Monoclinic Y4Zr2C5N from first principles

Y4Zr2C5N was derived from Y2ZrN3 (P-3m1) by replacing 83.3% of the N by C in an ordered pattern.

We optimised the atoms and lattice with plane-wave r2SCAN, keeping the symmetry. For comparison we relaxed it with the hybrid HSE06 and PBEsol.

Computing times, on virtual CPUs of a shared AMD EPYC server
Method | k-points | One run
r2SCAN | 9×9×9 | 3.5 min on 2 CPUs
PBEsol | 9×9×9 | 3.9 min on 1 CPU
r2SCAN (second run) | 9×9×9 | 2.4 min on 2 CPUs
HSE06 | 9×9×9 | 1.7 min on 16 CPUs
One run is the wall time to compute the 12-atom cell from scratch, at fixed geometry with those k-points, plus any analysis of its bands, orbitals and charges, which differs between methods.

The formation energy's elemental references include diamond-cubic C. HSE06 tends to make a metal's bands too wide and its moments too large, so a GGA is often nearer to measurement. The density of states is a broadened average over interpolated bands, and can be 20% or more from the value at the Fermi level itself.

The crystal is monoclinic (Cm). Its primitive cell in extended XYZ format, in Å:
12
Lattice="-1.7297 2.9959 0 -5.1866 -2.9945 0.0012 -3.4596 -0.0002 8.6467" pbc="T T T"
C -6.917 0.001 4.295
C -3.459 0 4.332
C -5.185 -0.997 7.393
C -8.657 -1.004 7.4
C -5.185 1.001 1.28
N -1.736 0.995 1.318
Y -5.209 -1.01 2.808
Y -3.443 2.006 2.782
Y -5.18 1.004 5.803
Y -6.924 -2 5.831
Zr -8.644 -2.993 8.645
Zr -6.904 0.008 8.647

Property | Method and value
Formation energy (eV/atom) | r2SCAN gives −0.705, HSE06 gives −0.545, PBEsol gives −0.573
Volume per atom (Å³) | r2SCAN gives 14.93, HSE06 gives 14.78, PBEsol gives 14.47
Bulk modulus (GPa) | PBEsol gives 166
Density of states within 0.4 eV of E_F (states/eV per atom) | r2SCAN gives 0.51, HSE06 gives 0.41, PBEsol gives 0.52
Shear modulus (GPa) | PBEsol gives 103
Debye temperature from elasticity (K) | PBEsol gives 568

It has no band gap in r2SCAN, and the states at the Fermi level are mainly C p and Y d. It has none in HSE06 either.

At 0 K, r2SCAN finds no imaginary vibration at the zone centre.